Ba2MoWO8 (P2/c)

Ba2MoWO8 was built from BaWO4 (C2/c) by making a 2 + 2 superlattice of W and Mo (001) planes.

r2SCAN: meta-GGA DFT (VASP), gave the structure
HSE06: hybrid DFT (Quantum ESPRESSO), at the r2SCAN geometry
PBEsol: plane-wave DFT (Quantum ESPRESSO), relaxed for itself

Computing times, on virtual CPUs of a shared Intel Xeon server
Method | k-points | One run
r2SCAN (VASP) | 4×4×2 | not given
r2SCAN (GPAW) | 4×4×2 | not given
PBEsol (Quantum ESPRESSO) | 4×4×2 | 4.1 min on 16 CPUs
rSCAN (VASP) | 4×4×2 | not given
TASK (VASP) | 4×4×2 | not given
HSE06 (Quantum ESPRESSO) | 2×2×1 | 16 min on 16 CPUs
HSE12s (VASP) | 2×2×1 | not given
HSE06+BSE (VASP) | 3×3×2 | not given
One run is the wall time to compute the 24-atom cell from scratch, at fixed geometry with those k-points, plus any analysis of its bands, orbitals and charges, which differs between methods. The time of a method with +BSE in its name includes its semilocal bands and screening, but not the run whose gap it borrows.

Spin-orbit coupling is left out of the properties listed below, though the crystal holds W.

Method | Band gap (eV) | Formation energy (eV/atom) | Volume per atom (Å³) | Harmonic-mean electron mass (m_e)
r2SCAN | 4.50 | −2.841 | 16.81 | 2.467
HSE06 | 5.55 | n/a | n/a | n/a
PBEsol | 4.08 | −2.643 | 16.52 | 2.211

In r2SCAN the gap is direct in this ordered cell; the valence edge is mainly O p; the conduction edge is mainly Mo d. Excitons were added by the Bethe-Salpeter equation (HSE06+BSE, in VASP), on PBEsol bands moved rigidly to the gap of HSE06. A supercell's folded zone can make an indirect gap and its exciton count as direct. In tests, such excitons' binding energies lay up to 35% above those of published calculations. The ions are held still. In a polar crystal their screening weakens the real binding, at times severalfold if it is well under 1 eV. The equation's k-mesh and limited bands can put its refractive index 5% off, or 10% near the absorption edge. HSE06's gap is often 1 to 3 eV too narrow in a wide-gap crystal, and about 1 eV in a thin film, which puts the excitons too low by as much, and an index up to 15% too high. In HSE06+BSE, the lowest direct exciton's binding energy is 2.07 eV, the lowest bright exciton's energy is 4.50 eV and the mean refractive index at 589 nm is 1.95. The binding energy counts from the smallest direct gap, and that exciton is dark or weak.

At 0 K, the machine-learned potential PET-OMat-S finds no imaginary vibration at the zone centre.

data_Ba2MoWO8
_symmetry_space_group_name_H-M 'P2/c'
_symmetry_Int_Tables_number 13
_cell_length_a 5.637
_cell_length_b 12.695
_cell_length_c 5.636
_cell_angle_alpha 90
_cell_angle_beta 90.01
_cell_angle_gamma 90
loop_
_atom_site_label
_atom_site_fract_x
_atom_site_fract_y
_atom_site_fract_z
O1 0.3751 0.2039 0.5177
O2 0.1241 0.7031 0.4803
O3 0.2679 0.046 0.8756
O4 0.2305 0.547 0.1267
Ba1 0.5 0.3753 0.25
Ba2 0 0.1253 0.25
Mo1 0 0.6251 0.25
W1 0.5 0.1249 0.75

Ba has 8 O at 2.74 to 2.79 Å; Mo has 4 O at 1.78 Å; W has 4 O at 1.79 Å.